Relaxed structures: Al3NP2

Hydrostatic pressure was applied to Al3NP2. The atoms and the lattice relaxed at each pressure.

Al3NP2 (P3m1), relaxed in SCAN+rVV10 (VASP):
{"group": "P3m1", "cell": {"a": 3.601, "c": 8.942}, "sites": [["Al", "1a", 0, 0, 0.0359], ["Al", "1b", "1/3", "2/3", 0.3036], ["Al", "1c", "2/3", "1/3", 0.6684], ["N", "1a", 0, 0, 0.2469], ["P", "1b", "1/3", "2/3", 0.5648], ["P", "1c", "2/3", "1/3", 0.9304]]}

Al3NP2 (P3m1), relaxed in optB88-vdW (SIESTA):
{"group": "P3m1", "cell": {"a": 3.657, "c": 9.064}, "sites": [["Al", "1a", 0, 0, 0.0351], ["Al", "1b", "1/3", "2/3", 0.3044], ["Al", "1c", "2/3", "1/3", 0.6682], ["N", "1a", 0, 0, 0.2467], ["P", "1b", "1/3", "2/3", 0.5656], ["P", "1c", "2/3", "1/3", 0.9301]]}

Al3NP2 (P3m1), at 5 GPa, relaxed in HSE06 (VASP):
{"group": "P3m1", "cell": {"a": 3.546, "c": 8.867}, "sites": [["Al", "1a", 0, 0, 0.0371], ["Al", "1b", "1/3", "2/3", 0.3031], ["Al", "1c", "2/3", "1/3", 0.6687], ["N", "1a", 0, 0, 0.2482], ["P", "1b", "1/3", "2/3", 0.5634], ["P", "1c", "2/3", "1/3", 0.9295]]}

Al3NP2 (P3m1), at 5 GPa, relaxed in PBEsol (Quantum ESPRESSO):
{"group": "P3m1", "cell": {"a": 3.543, "c": 8.876}, "sites": [["Al", "1a", 0, 0, 0.0374], ["Al", "1b", "1/3", "2/3", 0.3026], ["Al", "1c", "2/3", "1/3", 0.6688], ["N", "1a", 0, 0, 0.2493], ["P", "1b", "1/3", "2/3", 0.5628], ["P", "1c", "2/3", "1/3", 0.9291]]}

Al3NP2 (P3m1), at 5 GPa, relaxed in r2SCAN (VASP):
{"group": "P3m1", "cell": {"a": 3.552, "c": 8.864}, "sites": [["Al", "1a", 0, 0, 0.0366], ["Al", "1b", "1/3", "2/3", 0.3034], ["Al", "1c", "2/3", "1/3", 0.6686], ["N", "1a", 0, 0, 0.2481], ["P", "1b", "1/3", "2/3", 0.5638], ["P", "1c", "2/3", "1/3", 0.9295]]}

Al3NP2 (P3m1), at 5 GPa, relaxed in SCAN+rVV10 (VASP):
{"group": "P3m1", "cell": {"a": 3.544, "c": 8.849}, "sites": [["Al", "1a", 0, 0, 0.0364], ["Al", "1b", "1/3", "2/3", 0.3033], ["Al", "1c", "2/3", "1/3", 0.669], ["N", "1a", 0, 0, 0.248], ["P", "1b", "1/3", "2/3", 0.5639], ["P", "1c", "2/3", "1/3", 0.9294]]}

Al3NP2 (P3m1), at 5 GPa, relaxed in optB88-vdW (SIESTA):
{"group": "P3m1", "cell": {"a": 3.593, "c": 8.955}, "sites": [["Al", "1a", 0, 0, 0.0359], ["Al", "1b", "1/3", "2/3", 0.3039], ["Al", "1c", "2/3", "1/3", 0.6686], ["N", "1a", 0, 0, 0.2481], ["P", "1b", "1/3", "2/3", 0.5642], ["P", "1c", "2/3", "1/3", 0.9293]]}

Al3NP2 (P3m1), at 10 GPa, relaxed in HSE06 (VASP):
{"group": "P3m1", "cell": {"a": 3.496, "c": 8.791}, "sites": [["Al", "1a", 0, 0, 0.0379], ["Al", "1b", "1/3", "2/3", 0.3027], ["Al", "1c", "2/3", "1/3", 0.6691], ["N", "1a", 0, 0, 0.2492], ["P", "1b", "1/3", "2/3", 0.5623], ["P", "1c", "2/3", "1/3", 0.9288]]}

Al3NP2 (P3m1), at 10 GPa, relaxed in PBEsol (Quantum ESPRESSO):
{"group": "P3m1", "cell": {"a": 3.49, "c": 8.797}, "sites": [["Al", "1a", 0, 0, 0.0383], ["Al", "1b", "1/3", "2/3", 0.3022], ["Al", "1c", "2/3", "1/3", 0.6693], ["N", "1a", 0, 0, 0.2504], ["P", "1b", "1/3", "2/3", 0.5615], ["P", "1c", "2/3", "1/3", 0.9284]]}

Al3NP2 (P3m1), at 10 GPa, relaxed in r2SCAN (VASP):
{"group": "P3m1", "cell": {"a": 3.502, "c": 8.787}, "sites": [["Al", "1a", 0, 0, 0.0374], ["Al", "1b", "1/3", "2/3", 0.303], ["Al", "1c", "2/3", "1/3", 0.669], ["N", "1a", 0, 0, 0.2491], ["P", "1b", "1/3", "2/3", 0.5627], ["P", "1c", "2/3", "1/3", 0.9288]]}

Al3NP2 (P3m1), at 10 GPa, relaxed in SCAN+rVV10 (VASP):
{"group": "P3m1", "cell": {"a": 3.495, "c": 8.774}, "sites": [["Al", "1a", 0, 0, 0.037], ["Al", "1b", "1/3", "2/3", 0.3031], ["Al", "1c", "2/3", "1/3", 0.6694], ["N", "1a", 0, 0, 0.2489], ["P", "1b", "1/3", "2/3", 0.563], ["P", "1c", "2/3", "1/3", 0.9286]]}

Al3NP2 (P3m1), at 10 GPa, relaxed in optB88-vdW (SIESTA):
{"group": "P3m1", "cell": {"a": 3.538, "c": 8.868}, "sites": [["Al", "1a", 0, 0, 0.0368], ["Al", "1b", "1/3", "2/3", 0.3034], ["Al", "1c", "2/3", "1/3", 0.6689], ["N", "1a", 0, 0, 0.2492], ["P", "1b", "1/3", "2/3", 0.563], ["P", "1c", "2/3", "1/3", 0.9287]]}

Al3NP2 (P3m1), at 20 GPa, relaxed in HSE06 (VASP):
{"group": "P3m1", "cell": {"a": 3.412, "c": 8.672}, "sites": [["Al", "1a", 0, 0, 0.0393], ["Al", "1b", "1/3", "2/3", 0.3022], ["Al", "1c", "2/3", "1/3", 0.6699], ["N", "1a", 0, 0, 0.2508], ["P", "1b", "1/3", "2/3", 0.5602], ["P", "1c", "2/3", "1/3", 0.9276]]}

Al3NP2 (P3m1), at 20 GPa, relaxed in PBEsol (Quantum ESPRESSO):
{"group": "P3m1", "cell": {"a": 3.394, "c": 8.702}, "sites": [["Al", "1a", 0, 0, 0.0406], ["Al", "1b", "1/3", "2/3", 0.301], ["Al", "1c", "2/3", "1/3", 0.671], ["N", "1a", 0, 0, 0.2521], ["P", "1b", "1/3", "2/3", 0.5584], ["P", "1c", "2/3", "1/3", 0.9269]]}

Al3NP2 (P3m1), at 20 GPa, relaxed in r2SCAN (VASP):
{"group": "P3m1", "cell": {"a": 3.418, "c": 8.663}, "sites": [["Al", "1a", 0, 0, 0.0389], ["Al", "1b", "1/3", "2/3", 0.3024], ["Al", "1c", "2/3", "1/3", 0.6697], ["N", "1a", 0, 0, 0.2508], ["P", "1b", "1/3", "2/3", 0.5606], ["P", "1c", "2/3", "1/3", 0.9277]]}

Al3NP2 (P3m1), at 20 GPa, relaxed in SCAN+rVV10 (VASP):
{"group": "P3m1", "cell": {"a": 3.411, "c": 8.651}, "sites": [["Al", "1a", 0, 0, 0.0391], ["Al", "1b", "1/3", "2/3", 0.3019], ["Al", "1c", "2/3", "1/3", 0.6699], ["N", "1a", 0, 0, 0.2509], ["P", "1b", "1/3", "2/3", 0.5604], ["P", "1c", "2/3", "1/3", 0.9278]]}

Al3NP2 (P3m1), at 20 GPa, relaxed in optB88-vdW (SIESTA):
{"group": "P3m1", "cell": {"a": 3.447, "c": 8.733}, "sites": [["Al", "1a", 0, 0, 0.0384], ["Al", "1b", "1/3", "2/3", 0.3027], ["Al", "1c", "2/3", "1/3", 0.6698], ["N", "1a", 0, 0, 0.2509], ["P", "1b", "1/3", "2/3", 0.5608], ["P", "1c", "2/3", "1/3", 0.9275]]}
